Relaxed structures: Ba2NbTiO6

The amount of La in Ba2NbTiO6 was varied, by putting it in place of one Ba atom in cells of 40 and 20 atoms. In each cell the atoms and the lattice relaxed.

La substituting for Ba in Ba2NbTiO6 (P4/mmm), 12.5% La, relaxed in PBE (Quantum ESPRESSO):
{"group": "I4mm", "cell": {"a": 8.15, "c": 16.29}, "sites": [["Ba", "2a", 0, 0, 0.1199], ["Ba", "2a", 0, 0, 0.6239], ["Ba", "2a", 0, 0, 0.8793], ["Ba", "4b", 0, 0.5, 0.1199], ["Ba", "4b", 0, 0.5, 0.3791], ["La", "2a", 0, 0, 0.3942], ["Nb", "8c", 0.2485, 0.2485, 0.2502], ["O", "8c", 0.2432, 0.2432, 0.3753], ["O", "8c", 0.2492, 0.2492, 0.6243], ["O", "8d", 0, 0.2409, 0.4962], ["O", "8d", 0, 0.2469, 0.2503], ["O", "8d", 0, 0.2512, 0.7513], ["O", "8d", 0, 0.2519, 0.9989], ["Ti", "8c", 0.2493, 0.2493, 0.9997]]}

La substituting for Ba in Ba2NbTiO6 (P4/mmm), 25% La, relaxed in PBE (Quantum ESPRESSO):
{"group": "I4mm", "cell": {"a": 5.758, "c": 16.242}, "sites": [["Ba", "2a", 0, 0, 0.1206], ["Ba", "2a", 0, 0, 0.6231], ["Ba", "2a", 0, 0, 0.8785], ["La", "2a", 0, 0, 0.3922], ["Nb", "4b", 0, 0.5, 0.2507], ["O", "4b", 0, 0.5, 0.1235], ["O", "4b", 0, 0.5, 0.3757], ["O", "8c", 0.2425, 0.2425, 0.4949], ["O", "8c", 0.2471, 0.2471, 0.2521], ["Ti", "4b", 0, 0.5, 0.4989]]}
